Pd3SnSSe4 (P3m1)

Pd3SnSSe4 was modelled from Pt3TeSSe4 (P3m1; itself made from PtSe2 by substitution) by replacing Pt by Pd, then replacing Te by Sn.

The geometry is from r2SCAN+rVV10 (VASP, 450 eV cutoff) under symmetry constraints. Single-point runs followed with the hybrid HSE06 (VASP).

Computing times, on virtual CPUs of a shared AMD EPYC server
Method | k-points | One run
r2SCAN+rVV10 (VASP) | 10×10×2 | 4.3 min on 2 CPUs
r2SCAN (VASP) | 10×10×2 | 3.4 min on 1 CPU
MVS (VASP) | 10×10×2 | 3.8 min on 1 CPU
HSE06 (VASP) | 10×10×2 | 16 min on 16 CPUs
One run is the wall time to compute the 9-atom cell from scratch, at fixed geometry with those k-points, plus any analysis of its bands, orbitals and charges, which differs between methods. HSE06 (VASP) takes its exact exchange from every second k-point along each axis.

The formation energy's elemental references include the S8 molecule. HSE06 tends to make a metal's bands too wide and its moments too large, so a GGA is often nearer to measurement. The density of states is a broadened average over interpolated bands, and can be 20% or more from the value at the Fermi level itself.

Property | r2SCAN+rVV10 | HSE06
Formation energy (eV/atom) | −0.309 | n/a
Volume per atom (Å³) | 19.76 | n/a
Density of states at E_F (states/eV per atom) | 0.39 | 0.27

It has no band gap in r2SCAN+rVV10, and the states at the Fermi level are mainly Pd d and Se p. It has none in HSE06 either.

The crystal is trigonal (P3m1). Its primitive cell in POSCAR format:
Pd3SnSSe4
1.0
1.8798 3.2559 0
-3.7596 0 0
0 0 14.5265
S Se Sn Pd
1 4 1 3
Direct
0.6667 0.3333 0.7538
0 0 0.2435
0.6667 0.3333 0.0849
0.6667 0.3333 0.4288
0 0 0.9077
0 0 0.5725
0.3333 0.6667 0.9967
0.3333 0.6667 0.3315
0.3333 0.6667 0.6806